Relaxed structures: ZrSn2PtS8

In ZrSn2PtS8, every S atom was replaced by Se or Te. Each began in the structure of ZrSn2PtS8, and the atoms and the lattice relaxed within its symmetry.

ZrSn2PtSe8 (C2/m), unstable to distortion according to a learned potential, relaxed in PBEsol (VASP):
{"group": "C2/m", "cell": {"a": 13.026, "b": 7.662, "c": 7.286, "beta": 123.77}, "sites": [["Pt", "2a", 0, 0, 0], ["Se", "4i", 0.231, 0, 0.2397], ["Se", "4i", 0.2449, 0, 0.7236], ["Se", "8j", 0.0005, 0.2467, 0.7673], ["Sn", "4e", 0.25, 0.25, 0], ["Zr", "2c", 0, 0, 0.5]]}

ZrSn2PtTe8 (C2/m), unstable to distortion according to a learned potential, relaxed in PBEsol (VASP):
{"group": "C2/m", "cell": {"a": 13.884, "b": 8.323, "c": 7.44, "beta": 122.24}, "sites": [["Pt", "2a", 0, 0, 0], ["Sn", "4f", 0.25, 0.25, 0.5], ["Te", "4i", 0.2294, 0, 0.2006], ["Te", "4i", 0.2422, 0, 0.7799], ["Te", "8j", 0.0034, 0.2535, 0.7678], ["Zr", "2c", 0, 0, 0.5]]}

ZrSn2PtSe8 (C2/m), held on the lattice of ZrSn2PtS8, relaxed in r2SCAN (VASP):
{"group": "C2/m", "cell": {"a": 12.509, "b": 7.391, "c": 7.13, "beta": 123.54}, "sites": [["Pt", "2a", 0, 0, 0], ["Se", "4i", 0.239, 0, 0.2514], ["Se", "4i", 0.2477, 0.5, 0.2722], ["Se", "8j", 0.0043, 0.2574, 0.2395], ["Sn", "4e", 0.25, 0.25, 0], ["Zr", "2c", 0, 0, 0.5]]}

ZrSn2PtSe8 (C2/m), held on the lattice of ZrSn2PtS8, relaxed in PBEsol (VASP):
{"group": "C2/m", "cell": {"a": 12.425, "b": 7.35, "c": 6.99, "beta": 123.41}, "sites": [["Pt", "2a", 0, 0, 0], ["Se", "4i", 0.2396, 0, 0.2602], ["Se", "4i", 0.2481, 0.5, 0.2814], ["Se", "8j", 0.0066, 0.2624, 0.2419], ["Sn", "4e", 0.25, 0.25, 0], ["Zr", "2c", 0, 0, 0.5]]}
